Magnetic moments of Hg2CrO3 (C2/c)

The starting structure is that of Ag2TiO3 (C2/c), with Ti replaced by Cr, and Ag replaced by Hg.

Method
VASP relaxed the atoms and the lattice in PBE+U, with PBE PAW potentials (O, Cr_pv, Hg), a 520 eV cutoff, Gaussian smearing of 0.05 eV, U = 3.7 eV on Cr d and 3×3×5 k-points along the computed cell's own vectors. r2SCAN was run once at that geometry, with no U, from the same starting spins. Its potential for Cr has the 3p shell in the core. The spins are collinear and spin–orbit coupling is left out, so no moment has an orbital part. An atom's moment is the part within a sphere round it, so the atoms' moments needn't add up to the cell's. In a test, such moments on V to Ni lay typically 0.2 to 0.4 μB from measured ordered moments. In a test, a search of spin orders like the one below ended with antiparallel spins for three in four known antiferromagnets, and with parallel ones for seven in eight ferromagnets.

Computing times, on virtual CPUs of a shared Intel Xeon server
Method | k-points | Work | Runs | Total CPU time
PBE+U (VASP) | 3×3×5 | 1 cell of 24 atoms, relaxed | 7 | 4.4 h
r2SCAN (VASP) | 3×3×5 | 1 cell of 24 atoms, fixed geometry | 1 | 77 min
A total includes any relaxation, mostly from another method's geometry, and further runs for band edges, spin states, other properties or references, whose cells and meshes can differ.

A machine-learned potential finds that the relaxed structure, once disturbed, distorts and gains about 23 meV per atom or more. The atoms moved far, or the cell changed much in shape, as it relaxed. So its bonds may not be those of the starting structure. The PBE+U formation energy is against the pure elements, each relaxed by the same method but with no U on Cr. It includes the fitted corrections of Wang et al. (2021) that the Materials Project uses: −0.687 eV for each O and −1.999 eV for each Cr. In a test on known compounds, such values lay typically 0.05 eV per atom from measured enthalpies, and over 0.18 in one case of ten. It doesn't show whether the crystal is stable against other compounds.

Structure
The crystal is monoclinic (C2/c). Its 24-atom cell in JSON:
{"lattice_angstrom": [[7.7257, -4.6184, 0.1419], [7.7257, 4.6184, 0.1419], [-1.1397, 0.0, 4.9799]], "species": ["O", "O", "O", "O", "O", "O", "O", "O", "O", "O", "O", "O", "Cr", "Cr", "Cr", "Cr", "Hg", "Hg", "Hg", "Hg", "Hg", "Hg", "Hg", "Hg"], "fractional": [[0.7082, 0.6052, 0.4594], [0.3948, 0.2918, 0.0406], [0.2918, 0.3948, 0.5406], [0.6052, 0.7082, 0.9594], [0.9058, 0.3839, 0.9765], [0.6161, 0.0942, 0.5235], [0.0942, 0.6161, 0.0235], [0.2674, 0.7326, 0.75], [0.4447, 0.5553, 0.25], [0.5553, 0.4447, 0.75], [0.7326, 0.2674, 0.25], [0.3839, 0.9058, 0.4765], [0.4849, 0.6746, 0.6079], [0.5151, 0.3254, 0.3921], [0.3254, 0.5151, 0.8921], [0.6746, 0.4849, 0.1079], [0.1028, 0.382, 0.2592], [0.382, 0.1028, 0.7592], [0.8972, 0.618, 0.7408], [0.618, 0.8972, 0.2408], [0.9646, 0.1812, 0.5901], [0.8188, 0.0354, 0.9099], [0.0354, 0.8188, 0.4099], [0.1812, 0.9646, 0.0901]]}

Spin moments in μB, in the same order of atoms:
PBE+U: 0.01 0.01 −0.01 −0.01 0.03 0.03 −0.03 −0.10 0.02 −0.02 0.10 −0.03 2.90 −2.90 2.90 −2.90 0.00 0.00 0.00 0.00 0.02 0.02 −0.02 −0.02
r2SCAN: 0.01 0.01 −0.01 −0.01 0.03 0.03 −0.03 −0.14 0.02 −0.02 0.14 −0.03 2.78 −2.78 2.78 −2.78 0.00 0.00 0.00 0.00 0.03 0.03 −0.03 −0.03

Results
Property | Method and value
Net spin moment of the 24-atom cell | PBE+U gives 0.00 μB, r2SCAN gives 0.00 μB
Formation energy | PBE+U gives −1.210 eV/atom
Volume | PBE+U gives 14.87 Å³ per atom

In PBE+U the state given has antiparallel spins that cancel, and a gap at the computed k-points. Its spins started with sizes of 4 μB on Cr. The crystal was first relaxed from a start with parallel spins, and two other patterns of signs were then tried at that geometry. The lower lay 3 meV per atom of Cr below the first state, so it was relaxed in its turn and is the one given. The first had parallel spins, with a net moment of 11.94 μB for this cell. So small a difference leaves the true order open. The relaxation kept the symmetry of the atoms and their starting spins. Any distortions of under 0.02 Å were then averaged out.